Tetragonal ZnGeTe2 from first principles

ZnGeTe2 was derived from CdTe (Fm-3m) by replacing 50% of the Cd by Zn in an ordered pattern, then replacing Cd by Ge.

Structure relaxed by r2SCAN in the program VASP. Relaxed separately: PBEsol (Quantum ESPRESSO), the machine-learned potential PET-OMat-S and PBE (VASP).

Computing times, on virtual CPUs of a shared server
Method | k-points | One run
r2SCAN (VASP) | 10×10×7 | not given
r2SCAN (GPAW) | 10×10×7 | 2.2 min on 6 CPUs
PBEsol (Quantum ESPRESSO) | 10×10×7 | not given
PBE (VASP) | 10×10×7 | not given
SCAN (GPAW) | 10×10×7 | 7.4 min on 2 CPUs
PET-OMat-S | n/a | under 1 s on 1 CPU
One run is the wall time to compute the 4-atom cell from scratch, at fixed geometry with those k-points, plus any analysis of its bands, orbitals and charges, which differs between methods.

A machine-learned potential finds that this structure, once disturbed, distorts and gains at least 66 meV per atom. The density of states is a broadened average over interpolated bands, and can be 20% or more from the value at the Fermi level itself. The Fermi velocity is from interpolated bands, which at times puts it 10 to 20% too low.

The crystal is tetragonal (P4/mmm). Its primitive cell in JSON:
{"lattice_angstrom": [[2.0661, 2.922, -2.0661], [-2.0661, 2.922, 2.0661], [4.1192, 0.0, 4.1192]], "species": ["Ge", "Zn", "Te", "Te"], "fractional": [[0.0, 0.0, 0.0], [0.5, 0.5, 0.5], [0.0, 0.0, 0.5], [0.5, 0.5, 0.0]]}

Formation energy (eV/atom): r2SCAN gives −0.122, PBEsol gives −0.128, PET-OMat-S gives −0.131, PBE gives −0.129
Volume per atom (Å³): r2SCAN gives 24.87, PBEsol gives 24.04, PET-OMat-S gives 25.51, PBE gives 25.50
Bulk modulus (GPa): PET-OMat-S gives 46
Density of states at E_F (states/eV per atom): r2SCAN gives 0.21, PBEsol gives 0.25, PBE gives 0.25
Mean Fermi velocity (10⁵ m/s): r2SCAN gives 6.3, PBEsol gives 6.3, PBE gives 5.7

It has no band gap in r2SCAN.

At 0 K, PET-OMat-S finds it unstable, with imaginary vibration at the zone centre (down to 73i cm⁻¹).